CuSnBi (R-3m)

This crystal was modelled from NiSnBi (R-3m) by replacing Ni by Cu.

We optimised the atoms and lattice with plane-wave r2SCAN+D3(BJ) in our DFT code, keeping the symmetry. For comparison we relaxed it with the hybrid HSE06+D3(BJ) (our DFT code) and rVV10 (our DFT code).

Computing times, on virtual CPUs of a shared AMD EPYC server
Method | k-points | One run
r2SCAN+D3(BJ) (our DFT code) | 11×11×11 | 2.7 min on 1 CPU
r2SCAN+D3(BJ) (VASP) | 11×11×11 | not given
rVV10 (our DFT code) | 11×11×11 | 66 s on 1 CPU
r2SCAN+rVV10 (our DFT code) | 11×11×11 | 1.8 min on 2 CPUs
HSE06+D3(BJ) (our DFT code) | 9×9×9 | 34 s on 16 CPUs
One run is the wall time to compute the 6-atom cell from scratch, at fixed geometry with those k-points, plus any analysis of its bands, orbitals and charges, which differs between methods.

HSE06+D3(BJ) (our DFT code): In tests on layered crystals, this functional made a layer's own lattice about 1% too small, and put the layers about 3% too close. HSE06+D3(BJ) tends to make a metal's bands too wide and its moments too large, so a GGA is often nearer to measurement. The density of states is a broadened average over interpolated bands, and can be 20% or more from the value at the Fermi level itself.

The crystal is trigonal (R-3m). Its primitive cell in extended XYZ format, in Å:
6
Lattice="-2.2041 3.8176 0 2.2041 3.8176 0 -2.2041 -1.2725 -8.5146" pbc="T T T"
Cu 0 2.545 -2.438
Cu -2.204 3.818 -6.076
Sn 0 2.545 -5.245
Sn -2.204 3.818 -3.27
Bi -2.204 1.273 -7.33
Bi 0 5.09 -1.184

At 0 K, rVV10 finds no imaginary vibration at the zone centre. In r2SCAN+D3(BJ) it is unstable against its elements.

Property | r2SCAN+D3(BJ) | HSE06+D3(BJ) | rVV10
Formation energy (eV/atom) | 0.130 | 0.066 | 0.083
Volume per atom (Å³) | 23.88 | 22.99 | 25.67
Bulk modulus (GPa) | n/a | n/a | 54
Density of states at E_F (states/eV per atom) | 0.38 | 0.31 | 0.42
Shear modulus (GPa) | n/a | n/a | 12
Debye temperature from elasticity (K) | n/a | n/a | 134
Highest phonon at Γ (cm⁻¹) | n/a | n/a | 143

It has no band gap in r2SCAN+D3(BJ). It has none in HSE06+D3(BJ) either.